Relaxed structures: Ta2Nb4CN2

The amount of Pb in Ta2Nb4CN2 was varied, by putting it in place of one Nb atom (site 1 of 2) in cells of 27 and 9 atoms. In each cell the atoms and the lattice relaxed.

Ta2Nb4CN2 (C2), relaxed in PBE (Quantum ESPRESSO):
{"group": "C2", "cell": {"a": 5.344, "b": 9.262, "c": 4.962, "beta": 90.18}, "sites": [["C", "2b", 0, 0.3327, 0.5], ["N", "2a", 0, 0.0019, 0], ["N", "2b", 0, 0.6674, 0.5], ["Nb", "4c", 0.1643, 0.5001, 0.2481], ["Nb", "4c", 0.167, 0.8317, 0.2451], ["Ta", "4c", 0.169, 0.1672, 0.2485]]}

Ta2Nb4CN2 (C2), relaxed in TPSS (VASP):
{"group": "C2", "cell": {"a": 5.337, "b": 9.248, "c": 4.958, "beta": 90.16}, "sites": [["C", "2b", 0, 0.3327, 0.5], ["N", "2a", 0, 0.0017, 0], ["N", "2b", 0, 0.6673, 0.5], ["Nb", "4c", 0.1643, 0.5003, 0.2477], ["Nb", "4c", 0.1669, 0.8316, 0.2448], ["Ta", "4c", 0.1689, 0.1672, 0.2481]]}

Pb substituting for Nb (site 1 of 2) in Ta2Nb4CN2 (C2), 8.33% Pb, relaxed in PBE (Quantum ESPRESSO):
27
Lattice="2.6273 -4.6707 4.9213 2.6207 4.6692 4.9233 -5.4932 0.005 5.0547" pbc="T T T"
N 0.014 0.029 0.065
Nb 1.813 0.015 3.624
Nb -0.933 -1.584 3.731
Ta -0.94 1.574 3.71
Ta 1.688 -3.152 3.76
Nb -3.68 0.008 3.778
Nb 1.71 3.154 3.769
N 0.156 0.031 4.781
Nb 0.799 -1.569 6.131
Pb -1.904 -0.06 6.112
Ta 0.811 1.563 6.152
N -0.108 -3.096 7.441
C 2.564 -1.536 7.41
N 2.565 1.545 7.408
C -0.123 3.098 7.443
C -2.873 -1.727 7.573
N -2.885 1.753 7.6
Nb -1.064 -1.581 8.731
Nb 1.634 0.005 8.677
Ta -1.081 1.596 8.735
N -0.191 0.021 9.933
Nb 0.709 -1.551 11.15
Nb 3.412 -0.002 11.12
Nb -2.018 0.006 11.195
Ta 0.713 1.503 11.189
Nb -1.988 3.076 11.223
Ta -1.986 -3.075 11.251

Pb substituting for Nb (site 1 of 2) in Ta2Nb4CN2 (C2), 25% Pb, relaxed in PBE (Quantum ESPRESSO):
9
Lattice="0.265 0.0009 -4.9972 -5.5455 0.0075 0.2859 -2.7796 4.7633 0.1416" pbc="T T T"
Nb -1.668 3.124 -3.673
Pb -4.411 4.696 -3.586
Ta -4.446 1.576 -3.456
N -2.734 1.817 -2.246
C -5.503 2.987 -2.114
Nb -3.63 0.025 -1.159
Ta -0.929 1.593 -1.15
Nb -3.651 3.207 -1.007
N -5.269 0.061 0.112

Pb substituting for Nb (site 1 of 2) in Ta2Nb4CN2 (C2), 25% Pb, relaxed in TPSS (VASP):
9
Lattice="0.2535 -0.0025 -4.9901 -5.5338 0.0089 0.2733 -2.7748 4.7484 0.1385" pbc="T T T"
Nb -1.674 3.113 -3.672
Pb -4.409 4.687 -3.588
Ta -4.445 1.574 -3.466
N -2.73 1.799 -2.255
C -5.494 2.984 -2.127
Nb -3.624 0.025 -1.16
Ta -0.928 1.586 -1.146
Nb -3.648 3.194 -1.01
N -5.268 0.057 0.11
